Relaxed structures: Mg3S2Se

In Mg3S2Se, one Mg atom in 12 (next to 3 S and 1 Se) was replaced by Ag, In or Au. All runs used one cell of 24 atoms, in which the atoms and the lattice relaxed.

Ag substituting for Mg (next to 3 S and 1 Se) in Mg3S2Se (P3m1), 1 in 12, spin-polarized, relaxed in PBEsol (VASP):
{"group": "P3m1", "cell": {"a": 8.074, "c": 10.062}, "sites": [["Ag", "1a", 0, 0, 0.9847], ["Mg", "1b", "1/3", "2/3", 0.6687], ["Mg", "1c", "2/3", "1/3", 0.344], ["Mg", "3d", 0.0017, 0.5009, 0.9921], ["Mg", "3d", 0.1657, 0.3313, 0.347], ["Mg", "3d", 0.3342, 0.1671, 0.6676], ["S", "1b", "1/3", "2/3", 0.912], ["S", "1c", "2/3", "1/3", 0.5859], ["S", "3d", 0.1668, 0.3337, 0.5895], ["S", "3d", 0.3396, 0.1698, 0.9098], ["Se", "1a", 0, 0, 0.2432], ["Se", "3d", 0.001, 0.5005, 0.2478]]}

In substituting for Mg (next to 3 S and 1 Se) in Mg3S2Se (P3m1), 1 in 12, spin-polarized, relaxed in PBEsol (VASP):
{"group": "P3m1", "cell": {"a": 8.181, "c": 10.039}, "sites": [["In", "1a", 0, 0, 0.9935], ["Mg", "1b", "1/3", "2/3", 0.6715], ["Mg", "1c", "2/3", "1/3", 0.3367], ["Mg", "3d", 0.0011, 0.5006, 0.99], ["Mg", "3d", 0.1697, 0.3394, 0.3485], ["Mg", "3d", 0.3372, 0.1686, 0.6614], ["S", "1b", "1/3", "2/3", 0.9154], ["S", "1c", "2/3", "1/3", 0.5796], ["S", "3d", 0.168, 0.336, 0.5925], ["S", "3d", 0.352, 0.176, 0.9056], ["Se", "1a", 0, 0, 0.2685], ["Se", "3d", 0.0021, 0.501, 0.2468]]}

Au substituting for Mg (next to 3 S and 1 Se) in Mg3S2Se (P3m1), 1 in 12, spin-polarized, relaxed in PBEsol (VASP):
{"group": "P3m1", "cell": {"a": 8.081, "c": 10.023}, "sites": [["Au", "1a", 0, 0, 0.979], ["Mg", "1b", "1/3", "2/3", 0.6672], ["Mg", "1c", "2/3", "1/3", 0.3451], ["Mg", "3d", 0.0032, 0.5016, 0.9939], ["Mg", "3d", 0.1653, 0.3305, 0.3451], ["Mg", "3d", 0.3328, 0.1664, 0.6673], ["S", "1b", "1/3", "2/3", 0.9116], ["S", "1c", "2/3", "1/3", 0.5884], ["S", "3d", 0.1667, 0.3333, 0.5891], ["S", "3d", 0.3379, 0.169, 0.9112], ["Se", "1a", 0, 0, 0.2414], ["Se", "3d", 0.0005, 0.5002, 0.2491]]}
